Relaxed structures: InTa3Bi5

Biaxial strain was applied to InTa3Bi5 in the (10-10) plane. Positive strain is tensile. Indices refer to the conventional cell of the ordered crystal (P6/mmm). The atoms and the rest of the lattice relaxed, so that the only stress is the imposed one.

InTa3Bi5 (P6/mmm), -1% biaxial strain in the (10-10) plane, relaxed in r2SCAN (VASP):
{"group": "Cmmm", "cell": {"a": 5.762, "b": 10.141, "c": 8.905}, "sites": [["Bi", "2a", 0, 0, 0], ["Bi", "8n", 0, 0.3343, 0.2806], ["In", "2d", 0, 0, 0.5], ["Ta", "2b", 0, 0.5, 0], ["Ta", "4e", 0.25, 0.25, 0]]}

InTa3Bi5 (P6/mmm), -1% biaxial strain in the (10-10) plane, relaxed in PBEsol (GPAW):
{"group": "Cmmm", "cell": {"a": 5.702, "b": 10.035, "c": 8.661}, "sites": [["Bi", "2a", 0, 0, 0], ["Bi", "8n", 0, 0.3343, 0.2886], ["In", "2d", 0, 0, 0.5], ["Ta", "2b", 0, 0.5, 0], ["Ta", "4e", 0.25, 0.25, 0]]}

InTa3Bi5 (P6/mmm), -2% biaxial strain in the (10-10) plane, relaxed in r2SCAN (VASP):
{"group": "Cmmm", "cell": {"a": 5.704, "b": 10.199, "c": 8.815}, "sites": [["Bi", "2a", 0, 0, 0], ["Bi", "8n", 0, 0.3353, 0.2831], ["In", "2d", 0, 0, 0.5], ["Ta", "2b", 0, 0.5, 0], ["Ta", "4e", 0.25, 0.25, 0]]}

InTa3Bi5 (P6/mmm), -2% biaxial strain in the (10-10) plane, relaxed in PBEsol (GPAW):
{"group": "Cmmm", "cell": {"a": 5.644, "b": 10.094, "c": 8.574}, "sites": [["Bi", "2a", 0, 0, 0], ["Bi", "8n", 0, 0.3353, 0.2909], ["In", "2d", 0, 0, 0.5], ["Ta", "2b", 0, 0.5, 0], ["Ta", "4e", 0.25, 0.25, 0]]}

InTa3Bi5 (P6/mmm), -3% biaxial strain in the (10-10) plane, relaxed in r2SCAN (VASP):
{"group": "Cmmm", "cell": {"a": 5.646, "b": 10.262, "c": 8.725}, "sites": [["Bi", "2a", 0, 0, 0], ["Bi", "8n", 0, 0.3363, 0.2856], ["In", "2d", 0, 0, 0.5], ["Ta", "2b", 0, 0.5, 0], ["Ta", "4e", 0.25, 0.25, 0]]}

InTa3Bi5 (P6/mmm), -3% biaxial strain in the (10-10) plane, relaxed in PBEsol (GPAW):
{"group": "Cmmm", "cell": {"a": 5.586, "b": 10.154, "c": 8.486}, "sites": [["Bi", "2a", 0, 0, 0], ["Bi", "8n", 0, 0.3363, 0.293], ["In", "2d", 0, 0, 0.5], ["Ta", "2b", 0, 0.5, 0], ["Ta", "4e", 0.25, 0.25, 0]]}

InTa3Bi5 (P6/mmm), -3% biaxial strain in the (10-10) plane, other dimensions held, relaxed in r2SCAN (VASP):
{"group": "Cmmm", "cell": {"a": 5.646, "b": 10.081, "c": 8.725}, "sites": [["Bi", "2a", 0, 0, 0], ["Bi", "8n", 0, 0.3353, 0.2871], ["In", "2d", 0, 0, 0.5], ["Ta", "2b", 0, 0.5, 0], ["Ta", "4e", 0.25, 0.25, 0]]}

InTa3Bi5 (P6/mmm), -3% biaxial strain in the (10-10) plane, other dimensions held, relaxed in PBEsol (GPAW):
{"group": "Cmmm", "cell": {"a": 5.586, "b": 9.975, "c": 8.486}, "sites": [["Bi", "2a", 0, 0, 0], ["Bi", "8n", 0, 0.3353, 0.2944], ["In", "2d", 0, 0, 0.5], ["Ta", "2b", 0, 0.5, 0], ["Ta", "4e", 0.25, 0.25, 0]]}
